Relaxed structures: Y2BiO2

Films of Y2BiO2 with (100) faces were cut to different thicknesses. Each has the bulk's composition, and bare surfaces. Indices refer to the conventional cell of the ordered crystal (I4/mmm). The in-plane lattice was held at the bulk's, and all atoms relaxed.

The (100) surface of Y2BiO2 (I4/mmm), 3.9 Å film, relaxed in PBE (our DFT code):
10
Lattice="13.5762 0 0 0 3.8875 0 0 0 14.9438" pbc="T T F"
Bi 6.788 1.944 5.769
O 2.759 0 6.66
O 10.817 0 6.66
Y 2.075 1.944 7.434
Y 11.501 1.944 7.434
Y 4.713 0 7.51
Y 8.863 0 7.51
O 4.029 1.944 8.284
O 9.547 1.944 8.284
Bi 0 0 9.175

The (100) surface of Y2BiO2 (I4/mmm), 3.9 Å film, relaxed in r2SCAN (our DFT code):
10
Lattice="13.49 0 0 0 3.8689 0 0 0 14.9438" pbc="T T F"
Bi 6.745 1.934 5.797
O 2.747 0 6.659
O 10.743 0 6.659
Y 2.058 1.934 7.424
Y 11.432 1.934 7.424
Y 4.687 0 7.52
Y 8.803 0 7.52
O 3.998 1.934 8.285
O 9.492 1.934 8.285
Bi 0 0 9.147

The (100) surface of Y2BiO2 (I4/mmm), 3.9 Å film, relaxed in LDA (CP2K):
10
Lattice="13.1611 0 0 0 3.7993 0 0 0 14.9438" pbc="T T F"
Bi 6.581 1.9 5.946
O 2.737 0 6.626
O 10.425 0 6.626
Y 2.004 1.9 7.322
Y 11.157 1.9 7.322
Y 4.577 0 7.622
Y 8.584 0 7.622
O 3.844 1.9 8.318
O 9.317 1.9 8.318
Bi 0 0 8.998

The (100) surface of Y2BiO2 (I4/mmm), 5.8 Å film, relaxed in PBE (our DFT code):
15
Lattice="13.5762 0 0 0 3.8875 0 0 0 16.8875" pbc="T T F"
O 3.114 0 6.437
O 10.462 0 6.437
Y 2.217 1.944 6.614
Y 11.359 1.944 6.614
Bi 6.788 1.944 6.924
Bi 0 0 8.444
Y 4.404 0 8.444
Y 9.172 0 8.444
O 3.29 1.944 8.444
O 10.286 1.944 8.444
Bi 6.788 1.944 9.963
Y 2.217 1.944 10.274
Y 11.359 1.944 10.274
O 3.114 0 10.451
O 10.462 0 10.451

The (100) surface of Y2BiO2 (I4/mmm), 5.8 Å film, relaxed in r2SCAN (our DFT code):
15
Lattice="13.49 0 0 0 3.8689 0 0 0 16.8875" pbc="T T F"
O 3.104 0 6.455
O 10.386 0 6.455
Y 2.203 1.934 6.62
Y 11.287 1.934 6.62
Bi 6.745 1.934 6.938
Bi 0 0 8.444
Y 4.38 0 8.444
Y 9.11 0 8.444
O 3.268 1.934 8.444
O 10.222 1.934 8.444
Bi 6.745 1.934 9.949
Y 2.203 1.934 10.267
Y 11.287 1.934 10.267
O 3.104 0 10.433
O 10.386 0 10.433

The (100) surface of Y2BiO2 (I4/mmm), 5.8 Å film, relaxed in LDA (CP2K):
15
Lattice="13.1611 0 0 0 3.7993 0 0 0 16.8875" pbc="T T F"
O 3.028 0 6.493
O 10.133 0 6.493
Y 2.119 1.9 6.648
Y 11.042 1.9 6.648
Bi 6.581 1.9 6.955
Bi 0 0 8.444
Y 4.268 0 8.444
Y 8.893 0 8.444
O 3.175 1.9 8.444
O 9.986 1.9 8.444
Bi 6.581 1.9 9.932
Y 2.119 1.9 10.239
Y 11.042 1.9 10.239
O 3.028 0 10.395
O 10.133 0 10.395

The (100) surface of Y2BiO2 (I4/mmm), 7.8 Å film, relaxed in PBE (our DFT code):
20
Lattice="13.5762 0 0 0 3.8875 0 0 0 18.8313" pbc="T T F"
O 2.987 0 6.458
O 10.59 0 6.458
Y 2.069 1.944 6.741
Y 11.507 1.944 6.741
Bi 6.788 1.944 6.978
Y 4.37 0 8.262
Y 9.206 0 8.262
O 3.3 1.944 8.47
O 10.277 1.944 8.47
Bi 0 0 8.638
Bi 6.788 1.944 10.193
O 3.489 0 10.362
O 10.088 0 10.362
Y 2.418 1.944 10.569
Y 11.159 1.944 10.569
Bi 0 0 11.854
Y 4.719 0 12.09
Y 8.857 0 12.09
O 3.802 1.944 12.373
O 9.775 1.944 12.373

The (100) surface of Y2BiO2 (I4/mmm), 7.8 Å film, relaxed in r2SCAN (our DFT code):
20
Lattice="13.49 0 0 0 3.8689 0 0 0 18.8313" pbc="T T F"
O 2.989 0 6.473
O 10.501 0 6.473
Y 2.068 1.934 6.741
Y 11.422 1.934 6.741
Bi 6.745 1.934 7.016
Y 4.352 0 8.276
Y 9.138 0 8.276
O 3.28 1.934 8.475
O 10.21 1.934 8.475
Bi 0 0 8.614
Bi 6.745 1.934 10.217
O 3.465 0 10.357
O 10.025 0 10.357
Y 2.393 1.934 10.556
Y 11.097 1.934 10.556
Bi 0 0 11.815
Y 4.677 0 12.09
Y 8.813 0 12.09
O 3.756 1.934 12.358
O 9.734 1.934 12.358

The (100) surface of Y2BiO2 (I4/mmm), 7.8 Å film, relaxed in LDA (CP2K):
20
Lattice="13.1611 0 0 0 3.7993 0 0 0 18.8313" pbc="T T F"
O 2.915 0 6.527
O 10.246 0 6.527
Y 1.999 1.9 6.798
Y 11.162 1.9 6.798
Bi 6.581 1.9 7.014
Y 4.265 0 8.297
Y 8.896 0 8.297
O 3.202 1.9 8.496
O 9.959 1.9 8.496
Bi 0 0 8.644
Bi 6.581 1.9 10.188
O 3.379 0 10.335
O 9.783 0 10.335
Y 2.315 1.9 10.535
Y 10.846 1.9 10.535
Bi 0 0 11.817
Y 4.581 0 12.033
Y 8.58 0 12.033
O 3.666 1.9 12.305
O 9.495 1.9 12.305

The (100) surface of Y2BiO2 (I4/mmm), 9.7 Å film, relaxed in PBE (our DFT code):
25
Lattice="13.5762 0 0 0 3.8875 0 0 0 20.775" pbc="T T F"
O 3.149 0 6.427
O 10.427 0 6.427
Y 2.236 1.944 6.649
Y 11.341 1.944 6.649
Bi 6.788 1.944 7.052
Bi 0 0 8.257
Y 4.412 0 8.386
Y 9.164 0 8.386
O 3.307 1.944 8.454
O 10.269 1.944 8.454
O 3.31 0 10.388
O 10.266 0 10.388
Y 2.208 1.944 10.388
Bi 6.788 1.944 10.388
Y 11.368 1.944 10.388
O 3.307 1.944 12.321
O 10.269 1.944 12.321
Y 4.412 0 12.39
Y 9.164 0 12.39
Bi 0 0 12.518
Bi 6.788 1.944 13.723
Y 2.236 1.944 14.126
Y 11.341 1.944 14.126
O 3.149 0 14.348
O 10.427 0 14.348

The (100) surface of Y2BiO2 (I4/mmm), 9.7 Å film, relaxed in r2SCAN (our DFT code):
25
Lattice="13.49 0 0 0 3.8689 0 0 0 20.775" pbc="T T F"
O 3.15 0 6.454
O 10.34 0 6.454
Y 2.234 1.934 6.666
Y 11.256 1.934 6.666
Bi 6.745 1.934 7.065
Bi 0 0 8.238
Y 4.396 0 8.403
Y 9.094 0 8.403
O 3.29 1.934 8.471
O 10.2 1.934 8.471
O 3.284 0 10.388
O 10.206 0 10.388
Y 2.185 1.934 10.388
Bi 6.745 1.934 10.388
Y 11.305 1.934 10.388
O 3.29 1.934 12.304
O 10.2 1.934 12.304
Y 4.396 0 12.372
Y 9.094 0 12.372
Bi 0 0 12.537
Bi 6.745 1.934 13.71
Y 2.234 1.934 14.109
Y 11.256 1.934 14.109
O 3.15 0 14.321
O 10.34 0 14.321

The (100) surface of Y2BiO2 (I4/mmm), 9.7 Å film, relaxed in LDA (CP2K):
25
Lattice="13.1611 0 0 0 3.7993 0 0 0 20.775" pbc="T T F"
O 3.075 0 6.526
O 10.086 0 6.526
Y 2.158 1.9 6.726
Y 11.003 1.9 6.726
Bi 6.581 1.9 7.114
Bi 0 0 8.308
Y 4.292 0 8.444
Y 8.869 0 8.444
O 3.199 1.9 8.504
O 9.962 1.9 8.504
O 3.196 0 10.388
O 9.965 0 10.388
Y 2.098 1.9 10.388
Bi 6.581 1.9 10.388
Y 11.063 1.9 10.388
Y 4.292 0 12.331
Y 8.869 0 12.331
O 3.199 1.9 12.271
O 9.962 1.9 12.271
Bi 0 0 12.467
Bi 6.581 1.9 13.661
Y 2.158 1.9 14.049
Y 11.003 1.9 14.049
O 3.075 0 14.249
O 10.086 0 14.249
